Computed properties of Ba4MgTe5 (I4/mmm)

Ba4MgTe5 was built from Ba4SrTe5 (I4/mmm) by replacing Sr by Mg.

Structure relaxed by HSE06 in our DFT code. Relaxed separately: r2SCAN (our DFT code) and the machine-learned potential PET-OMat-S.

Computing times, on virtual CPUs of a shared AMD EPYC server
Method | k-points | One run
HSE06 (our DFT code) | 3×3×3 | 68 s on 2 CPUs
r2SCAN (our DFT code) | 5×5×5 | 92 s on 1 CPU
rSCAN (VASP) | 5×5×5 | not given
DD-RSH-CAM (our DFT code) | 3×3×3 | 82 s on 2 CPUs
PET-OMat-S | n/a | under 1 s on 1 CPU
One run is the wall time to compute the 10-atom cell from scratch, at fixed geometry with those k-points, plus any analysis of its bands, orbitals and charges, which differs between methods. One run of DD-RSH-CAM (our DFT code) leaves out the run for its permittivity. Semilocal runs correct the energies, forces and stresses of HSE06 (our DFT code) for a coarse k-mesh, and a single run's time leaves them out.

A machine-learned potential finds that this structure, once disturbed, distorts and gains at least 34 meV per atom. Spin-orbit coupling is left out of the properties listed below, though the crystal holds Te. The HSE06 k-mesh is coarse, which can put its gap about 0.05 eV off.

Property | HSE06 | r2SCAN | PET-OMat-S
Band gap (eV) | 1.91 | 1.63 | n/a
Formation energy (eV/atom) | −1.737 | −1.796 | −1.509
Volume per atom (Å³) | 40.76 | 41.11 | 41.66
Bulk modulus (GPa) | n/a | n/a | 28
Harmonic-mean electron mass (m_e) | n/a | 0.416 | n/a
Harmonic-mean hole mass (m_e) | n/a | 0.56 | n/a

In HSE06 the gap is nearly direct. VdW-DF2 in the program VASP disagrees on the harmonic-mean electron mass, giving 0.268 m_e.

At 0 K, HSE06 finds it unstable, with imaginary vibration at the zone centre (down to 137i cm⁻¹).

data_Ba4MgTe5
_symmetry_space_group_name_H-M 'I4/mmm'
_symmetry_Int_Tables_number 139
_cell_length_a 4.904
_cell_length_b 4.904
_cell_length_c 33.889
_cell_angle_alpha 90
_cell_angle_beta 90
_cell_angle_gamma 90
loop_
_atom_site_label
_atom_site_fract_x
_atom_site_fract_y
_atom_site_fract_z
Mg1 0 0 0
Te1 0 0 0.5
Te2 0 0 0.0889
Te3 0 0 0.3003
Ba1 0 0 0.1964
Ba2 0 0 0.4044

Ba has 6 Te at 3.24 to 3.64 Å; Mg has 6 Te at 3.01 to 3.47 Å.